Relaxed structures: AgCuS

In AgCuS, every Cu atom was replaced by Li, Na, Au or Hg. Each began in the structure of AgCuS, and the atoms and the lattice relaxed within its symmetry.

AgAuS (Pnma), relaxed in PBEsol (VASP):
{"group": "Pnma", "cell": {"a": 7.755, "b": 4.411, "c": 6.999}, "sites": [["Ag", "4c", 0.019, 0.75, 0.6681], ["Au", "4c", 0.2362, 0.75, 0.3315], ["S", "4c", 0.2178, 0.75, 0.9427]]}

AgNaS (Pnma), held on the lattice of AgCuS, relaxed in PBEsol (VASP):
{"group": "Pnma", "cell": {"a": 7.897, "b": 3.951, "c": 6.534}, "sites": [["Ag", "4c", 0.1203, 0.25, 0.0568], ["Na", "4c", 0.0102, 0.25, 0.6576], ["S", "4c", 0.2309, 0.75, 0.8799]]}
